Crystal record: Ba2SrSi6 (P-3m1)

The starting structure is that of BaSi2 (P-3m1), with 1/3 of the Ba replaced by Sr in one ordered arrangement.

PBEsol: plane-wave DFT (Quantum ESPRESSO), gave the structure
PET-OMat-S: machine-learned potential, relaxed for itself

Computing times, on virtual CPUs of a shared server
Method | k-points | One run
PBEsol (Quantum ESPRESSO) | 9×9×2 | 1.8 min on 4 CPUs
PET-OMat-S | n/a | under 1 s on 1 CPU
One run is the wall time to compute the 9-atom cell from scratch, at fixed geometry with those k-points, plus any analysis of its bands, orbitals and charges, which differs between methods.

The density of states is a broadened average over interpolated bands, and can be 20% or more from the value at the Fermi level itself.

Trigonal, P-3m1 (No. 164), with a = 4.013 Å, c = 15.410 Å
Si 2d (2/3, 1/3, 0.0215), 2d (2/3, 1/3, 0.3626), 2d (1/3, 2/3, 0.3187)
Sr 1b (0, 0, 1/2)
Ba 2c (0, 0, 0.1708)

At 0 K, PBEsol finds no imaginary vibration at the zone centre.

Property | PBEsol | PET-OMat-S
Formation energy (eV/atom) | −0.420 | −0.340
Volume per atom (Å³) | 23.88 | 25.02
Bulk modulus (GPa) | n/a | 52
Density of states at E_F (states/eV per atom) | 0.31 | n/a
Shear modulus (GPa) | n/a | 36
Debye temperature from elasticity (K) | n/a | 340
Highest phonon at Γ (cm⁻¹) | 420 | 404

It has no band gap in PBEsol.